Relaxed structures: SrHgPb

In SrHgPb, one Sr atom in 8 was replaced by La or Ta. All runs used one cell of 24 atoms, in which the atoms and the lattice relaxed.

SrHgPb (Cmc21), relaxed in r2SCAN (our DFT code):
{"group": "Cmc2_1", "cell": {"a": 5.054, "b": 8.735, "c": 8.299}, "sites": [["Hg", "4a", 0, 0.3332, 0.8074], ["Pb", "4a", 0, 0.3331, 0.214], ["Sr", "4a", 0, 0.0005, 0.5004]]}

SrHgPb (Cmc21), relaxed in PBEsol (our DFT code):
{"group": "Cmc2_1", "cell": {"a": 5.02, "b": 8.69, "c": 8.094}, "sites": [["Hg", "4a", 0, 0.3333, 0.8077], ["Pb", "4a", 0, 0.3331, 0.2138], ["Sr", "4a", 0, 0.0002, 0.5003]]}

SrHgPb (Cmc21), relaxed in HSE06 (our DFT code):
{"group": "Cmc2_1", "cell": {"a": 5.063, "b": 8.758, "c": 8.281}, "sites": [["Hg", "4a", 0, 0.3333, 0.8063], ["Pb", "4a", 0, 0.3332, 0.2138], ["Sr", "4a", 0, 0.0003, 0.5017]]}

SrHgPb (Cmc21), relaxed in HSE12s (our DFT code):
{"group": "Cmc2_1", "cell": {"a": 5.067, "b": 8.765, "c": 8.299}, "sites": [["Hg", "4a", 0, 0.3333, 0.806], ["Pb", "4a", 0, 0.3332, 0.2141], ["Sr", "4a", 0, 0.0003, 0.5017]]}

SrHgPb (Cmc21), relaxed in rev-vdW-DF2 (CP2K):
{"group": "Cmc2_1", "cell": {"a": 5.142, "b": 8.897, "c": 8.331}, "sites": [["Hg", "4a", 0, 0.3333, 0.8109], ["Pb", "4a", 0, 0.333, 0.2139], ["Sr", "4a", 0, 0.0002, 0.4971]]}

La substituting for Sr in SrHgPb (Cmc21), 1 in 8, relaxed in r2SCAN (our DFT code):
24
Lattice="-5.0562 -0.0009 -8.2715 5.0562 -0.0009 -8.2715 5.0562 -8.75 -0.0009" pbc="T T T"
Sr 2.506 -4.372 -12.408
Sr 0 -0.012 -12.385
Hg 2.543 -7.287 -10.812
Hg 7.569 -7.287 -10.812
Hg 0 -2.916 -10.772
Hg 5.056 -2.928 -10.835
Pb 0 -5.881 -10.031
Pb 5.056 -5.828 -10.035
Pb -2.567 -1.444 -10.026
Pb 2.567 -1.444 -10.026
Sr 5.056 -8.737 -8.275
Sr 2.539 -4.383 -8.274
Sr 7.574 -4.383 -8.274
La 5.056 -0.012 -8.268
Hg 0 -5.837 -6.696
Hg 5.056 -5.832 -6.679
Hg -2.523 -1.459 -6.703
Hg 2.523 -1.459 -6.703
Pb 2.514 -7.3 -5.92
Pb 7.598 -7.3 -5.92
Pb 0 -2.916 -5.892
Pb 5.056 -2.894 -5.936
Sr 5.056 -8.737 -4.148
Sr 2.55 -4.372 -4.137

La substituting for Sr in SrHgPb (Cmc21), 1 in 8, relaxed in PBEsol (our DFT code):
24
Lattice="-5.0285 -0.0007 -8.029 5.0285 -0.0007 -8.029 5.0285 -8.7099 -0.0008" pbc="T T T"
Sr 2.498 -4.357 -12.047
Sr 0 -0.006 -12.027
Hg 2.523 -7.258 -10.484
Hg 7.534 -7.258 -10.484
Hg 0 -2.902 -10.465
Hg 5.028 -2.909 -10.505
Pb 5.028 -5.801 -9.752
Pb 0 -5.844 -9.741
Pb -2.546 -1.44 -9.74
Pb 2.546 -1.44 -9.74
Sr 5.028 -8.696 -8.032
Sr 2.525 -4.362 -8.031
Sr 7.532 -4.362 -8.031
La 5.028 -0.009 -8.023
Hg 0 -5.811 -6.489
Hg 5.028 -5.804 -6.48
Hg -2.513 -1.451 -6.498
Hg 2.513 -1.451 -6.498
Pb 2.503 -7.267 -5.753
Pb 7.554 -7.267 -5.753
Pb 5.028 -2.883 -5.763
Pb 0 -2.901 -5.727
Sr 5.028 -8.697 -4.022
Sr 2.531 -4.357 -4.018

La substituting for Sr in SrHgPb (Cmc21), 1 in 8, relaxed in HSE06 (our DFT code):
24
Lattice="-5.0701 -0.0008 -8.2222 5.0701 -0.0008 -8.2222 5.0701 -8.7822 -0.0009" pbc="T T T"
Sr 2.517 -4.392 -12.345
Sr 0 -0.009 -12.328
Hg 5.07 -2.936 -10.761
Hg 2.549 -7.317 -10.73
Hg 7.591 -7.317 -10.73
Hg 0 -2.925 -10.696
Pb 0 -5.9 -9.974
Pb 5.07 -5.847 -9.98
Pb -2.574 -1.45 -9.967
Pb 2.574 -1.45 -9.967
Sr 5.07 -8.767 -8.234
Sr 2.545 -4.399 -8.233
Sr 7.595 -4.399 -8.233
Hg -2.537 -1.462 -6.65
Hg 2.537 -1.462 -6.65
Hg 0 -5.864 -6.637
Hg 5.07 -5.851 -6.64
Pb 2.526 -7.328 -5.886
Pb 7.614 -7.328 -5.886
Pb 0 -2.924 -5.866
Pb 5.07 -2.908 -5.897
Sr 5.07 -8.771 -4.131
Sr 2.553 -4.391 -4.123
La 0 -0.011 -0.01

La substituting for Sr in SrHgPb (Cmc21), 1 in 8, relaxed in HSE12s (our DFT code):
24
Lattice="-5.0731 -0.0006 -8.2386 5.0731 -0.0006 -8.2386 5.0731 -8.7914 -0.0006" pbc="T T T"
Sr 2.519 -4.397 -12.37
Sr 0 -0.009 -12.355
Hg 5.073 -2.939 -10.779
Hg 2.551 -7.325 -10.748
Hg 7.596 -7.325 -10.748
Hg 0 -2.928 -10.712
Pb 0 -5.904 -9.998
Pb 5.073 -5.853 -10.004
Pb -2.574 -1.451 -9.991
Pb 2.574 -1.451 -9.991
Sr 5.073 -8.776 -8.25
Sr 2.546 -4.402 -8.251
Sr 7.6 -4.402 -8.251
Hg 5.073 -5.856 -6.653
Hg -2.537 -1.465 -6.658
Hg 2.537 -1.465 -6.658
Hg 0 -5.867 -6.644
Pb 2.528 -7.336 -5.901
Pb 7.618 -7.336 -5.901
Pb 0 -2.926 -5.88
Pb 5.073 -2.912 -5.91
Sr 5.073 -8.78 -4.139
Sr 2.554 -4.396 -4.132
La 0 -0.01 -0.01

Ta substituting for Sr in SrHgPb (Cmc21), 1 in 8, relaxed in r2SCAN (our DFT code):
24
Lattice="-5.0143 -0.0281 -8.1983 5.0143 -0.0281 -8.1983 5.0143 -8.8435 -0.0296" pbc="T T T"
Sr 2.362 -4.316 -12.276
Sr 0 -0.108 -12.342
Hg 5.014 -3.04 -10.88
Hg 2.59 -7.323 -10.791
Hg 7.439 -7.323 -10.791
Hg 0 -2.873 -10.385
Pb 0 -6.034 -10.064
Pb 5.014 -5.843 -9.923
Pb -2.791 -1.315 -9.789
Pb 2.791 -1.315 -9.789
Sr 5.014 -8.778 -8.235
Sr -2.396 -4.407 -8.179
Sr 2.396 -4.407 -8.179
Ta 5.014 -0.708 -8.02
Hg 0 -6.863 -7.237
Hg 5.014 -5.867 -6.711
Hg -2.429 -1.342 -6.556
Hg 2.429 -1.342 -6.556
Pb 5.014 -2.881 -6.108
Pb 0 -3.055 -5.927
Pb 2.526 -7.262 -5.827
Pb 7.502 -7.262 -5.827
Sr 5.014 -8.849 -4.073
Sr 2.653 -4.288 -4.078

Ta substituting for Sr in SrHgPb (Cmc21), 1 in 8, relaxed in PBEsol (our DFT code):
24
Lattice="-5.0232 -0.0141 -8.0481 5.0232 -0.0141 -8.0481 5.0232 -8.6058 -0.0148" pbc="T T T"
Sr 2.312 -4.139 -12.051
Sr 0 -0.121 -12.095
Hg 5.023 -2.99 -10.679
Hg 2.596 -7.115 -10.628
Hg 7.451 -7.115 -10.628
Hg 0 -2.826 -10.112
Pb 0 -6.05 -9.755
Pb 5.023 -5.733 -9.755
Pb -2.835 -1.263 -9.604
Pb 2.835 -1.263 -9.604
Sr 5.023 -8.616 -8.1
Sr -2.45 -4.31 -8.089
Sr 2.45 -4.31 -8.089
Ta 5.023 -0.34 -7.859
Hg 0 -6.266 -6.774
Hg 5.023 -5.702 -6.605
Hg -2.474 -1.333 -6.482
Hg 2.474 -1.333 -6.482
Pb 5.023 -2.753 -6.065
Pb 0 -3.055 -5.864
Pb 2.565 -7.099 -5.717
Pb 7.481 -7.099 -5.717
Sr 2.711 -4.125 -4.003
Sr 0 -0.05 -3.966

Ta substituting for Sr in SrHgPb (Cmc21), 1 in 8, relaxed in HSE06 (our DFT code):
24
Lattice="-5.0097 -0.0358 -8.1486 5.0097 -0.0358 -8.1486 5.0097 -8.9336 -0.0374" pbc="T T T"
Sr 0 -0.139 -12.279
Sr 2.392 -4.385 -12.221
Hg 2.599 -7.392 -10.743
Hg 7.421 -7.392 -10.743
Hg 5.01 -3.044 -10.73
Hg 0 -2.967 -10.307
Pb 0 -6.148 -10
Pb 5.01 -5.89 -9.86
Pb -2.729 -1.321 -9.752
Pb 2.729 -1.321 -9.752
Sr 5.01 -8.825 -8.171
Sr -2.373 -4.453 -8.127
Sr 2.373 -4.453 -8.127
Ta 5.01 -0.788 -8.046
Hg 0 -7.024 -7.212
Hg 5.01 -5.902 -6.643
Hg -2.441 -1.352 -6.524
Hg 2.441 -1.352 -6.524
Pb 5.01 -2.918 -6.068
Pb 0 -3.02 -5.867
Pb 2.526 -7.348 -5.806
Pb 7.493 -7.348 -5.806
Sr 5.01 -8.938 -4.058
Sr 2.618 -4.349 -4.072

Ta substituting for Sr in SrHgPb (Cmc21), 1 in 8, relaxed in HSE12s (our DFT code):
24
Lattice="-4.9879 -0.0385 -8.1671 4.9879 -0.0385 -8.1671 4.9879 -8.9942 -0.0402" pbc="T T T"
Sr 0 -0.152 -12.312
Sr 2.419 -4.433 -12.235
Hg 2.603 -7.43 -10.777
Hg 7.373 -7.43 -10.777
Hg 4.988 -3.026 -10.699
Hg 0 -2.992 -10.34
Pb 0 -6.136 -10.081
Pb 4.988 -5.9 -9.856
Pb -2.664 -1.316 -9.787
Pb 2.664 -1.316 -9.787
Sr 4.988 -8.838 -8.167
Sr -2.333 -4.482 -8.113
Sr 2.333 -4.482 -8.113
Ta 4.988 -0.952 -8.11
Hg 0 -7.228 -7.395
Hg 4.988 -5.95 -6.599
Hg -2.434 -1.346 -6.525
Hg 2.434 -1.346 -6.525
Pb 4.988 -2.975 -6.042
Pb 2.472 -7.384 -5.838
Pb 7.504 -7.384 -5.838
Pb 0 -2.995 -5.848
Sr 4.988 -8.974 -4.087
Sr 2.569 -4.395 -4.068

Ta substituting for Sr in SrHgPb (Cmc21), 1 in 8, relaxed in rev-vdW-DF2 (CP2K):
24
Lattice="-5.1499 0.0104 -8.3088 5.1499 0.0104 -8.3088 5.1499 -8.802 0.0114" pbc="T T T"
Sr 0 -0.054 -12.482
Sr 2.356 -4.162 -12.388
Hg 5.15 -3.035 -11.094
Hg 2.648 -7.254 -10.952
Hg 7.652 -7.254 -10.952
Hg 0 -2.764 -10.449
Pb 0 -6.002 -10.173
Pb 5.15 -5.835 -10.074
Pb -2.969 -1.25 -9.866
Pb 2.969 -1.25 -9.866
Sr -2.517 -4.375 -8.31
Sr 2.517 -4.375 -8.31
Sr 0 -0.006 -8.334
Ta 5.15 -0.462 -8.001
Hg 0 -6.522 -7.175
Hg 5.15 -5.851 -6.853
Hg -2.48 -1.339 -6.62
Hg 2.48 -1.339 -6.62
Pb 5.15 -2.82 -6.228
Pb 0 -3.218 -6.05
Pb 2.604 -7.194 -5.875
Pb 7.696 -7.194 -5.875
Sr 2.794 -4.173 -4.08
Sr 0 -0.041 -4.12
